Relaxed structures: Pb2GaNbO6

Biaxial strain was applied to Pb2GaNbO6 in the (100) plane. Positive strain is tensile. Indices refer to the conventional cell of the ordered crystal (P4/mmm). The atoms and the rest of the lattice relaxed, so that the only stress is the imposed one.

Pb2GaNbO6 (P4/mmm), -0.5% biaxial strain in the (100) plane, relaxed in PBEsol (VASP):
{"group": "Pmmm", "cell": {"a": 3.952, "b": 3.987, "c": 7.896}, "sites": [["Ga", "1h", 0.5, 0.5, 0.5], ["Nb", "1f", 0.5, 0.5, 0], ["O", "1b", 0.5, 0, 0], ["O", "1d", 0.5, 0, 0.5], ["O", "1e", 0, 0.5, 0], ["O", "1g", 0, 0.5, 0.5], ["O", "2t", 0.5, 0.5, 0.2481], ["Pb", "2q", 0, 0, 0.2819]]}

Pb2GaNbO6 (P4/mmm), +0.5% biaxial strain in the (100) plane, relaxed in PBEsol (VASP):
{"group": "Pmmm", "cell": {"a": 3.958, "b": 3.992, "c": 7.976}, "sites": [["Ga", "1h", 0.5, 0.5, 0.5], ["Nb", "1f", 0.5, 0.5, 0], ["O", "1b", 0.5, 0, 0], ["O", "1d", 0.5, 0, 0.5], ["O", "1e", 0, 0.5, 0], ["O", "1g", 0, 0.5, 0.5], ["O", "2t", 0.5, 0.5, 0.2472], ["Pb", "2q", 0, 0, 0.2824]]}

Pb2GaNbO6 (P4/mmm), +1% biaxial strain in the (100) plane, relaxed in PBEsol (VASP):
{"group": "Pmmm", "cell": {"a": 3.945, "b": 4.012, "c": 8.015}, "sites": [["Ga", "1h", 0.5, 0.5, 0.5], ["Nb", "1f", 0.5, 0.5, 0], ["O", "1b", 0.5, 0, 0], ["O", "1d", 0.5, 0, 0.5], ["O", "1e", 0, 0.5, 0], ["O", "1g", 0, 0.5, 0.5], ["O", "2t", 0.5, 0.5, 0.2467], ["Pb", "2q", 0, 0, 0.2827]]}

Pb2GaNbO6 (P4/mmm), +1% biaxial strain in the (100) plane, other dimensions held, relaxed in PBEsol (VASP):
{"group": "Pmmm", "cell": {"a": 3.972, "b": 4.012, "c": 8.015}, "sites": [["Ga", "1h", 0.5, 0.5, 0.5], ["Nb", "1f", 0.5, 0.5, 0], ["O", "1b", 0.5, 0, 0], ["O", "1d", 0.5, 0, 0.5], ["O", "1e", 0, 0.5, 0], ["O", "1g", 0, 0.5, 0.5], ["O", "2t", 0.5, 0.5, 0.2467], ["Pb", "2q", 0, 0, 0.2828]]}
